Tetragonal Ga4SnSb2Se from first principles

The starting structure is a calculated one from the Alexandria database (agm004872545).

VASP relaxed the cell in r2SCAN, with PBE PAW potentials (Ga_d, Se, Sn_d, Sb), a 450 eV cutoff, Gaussian smearing of 0.02 eV. A copy was also relaxed with the hybrid HSE06 (VASP), PBEsol (VASP) and the machine-learned potential MACE-MPA-0.

Computing times, on virtual CPUs of a shared AMD EPYC server
Method | k-points | One run
r2SCAN (VASP) | 6×6×6 | 3.2 min on 4 CPUs
PBEsol (VASP) | 6×6×6 | 4 min on 1 CPU
SCAN+rVV10 (VASP) | 6×6×6 | 6.8 min on 2 CPUs
SCAN (VASP) | 6×6×6 | 8.3 min on 2 CPUs
HSE12s (VASP) | 3×3×3 | 14 min on 6 CPUs
HSE06 (VASP) | 3×3×3 | 6.9 min on 16 CPUs
MACE-MPA-0 | n/a | under 1 s on 1 CPU
One run is the wall time to compute the 8-atom cell from scratch, at fixed geometry with those k-points, plus any analysis of its bands, orbitals and charges, which differs between methods. Semilocal runs correct the energies, forces and stresses of HSE12s (VASP) and HSE06 (VASP) for a coarse k-mesh, and a single run's time leaves them out.

Spin-orbit coupling is left out of the properties listed below, though the crystal holds Sb. The HSE06 k-mesh is coarse, which can put its gap about 0.1 eV off.

Property | r2SCAN | HSE06 | PBEsol | MACE-MPA-0
Band gap (eV) | 0.25 | 0.57 | 0.00 | n/a
Formation energy (eV/atom) | −0.245 | −0.255 | −0.155 | −0.180
Volume per atom (Å³) | 27.89 | 27.99 | 27.59 | 28.88
Bulk modulus (GPa) | 51 | n/a | 49 | 45
Harmonic-mean electron mass (m_e) | n/a | 0.037 | n/a | n/a
Harmonic-mean hole mass (m_e) | n/a | 0.09 | n/a | n/a
Shear modulus (GPa) | 31 | n/a | 28 | 20
Debye temperature from elasticity (K) | 262 | n/a | 249 | 214
Highest TO phonon at Γ (cm⁻¹) | n/a | n/a | 229 | 197

The r2SCAN gap is so narrow that the bands may be crossed or inverted.

At 0 K, PBEsol finds no imaginary vibration at the zone centre.

The crystal is tetragonal (I-42m). Its primitive cell in extended XYZ format, in Å:
8
Lattice="-3.0306 3.0306 6.0734 3.0306 -3.0306 6.0734 3.0306 3.0306 -6.0734" pbc="T T T"
Ga 1.502 -1.502 4.588
Ga 1.529 1.529 1.486
Ga -1.502 1.502 4.588
Ga 1.502 1.502 7.559
Se 0 0 6.073
Sn 0 0 0
Sb 3.031 0 3.037
Sb 0 3.031 3.037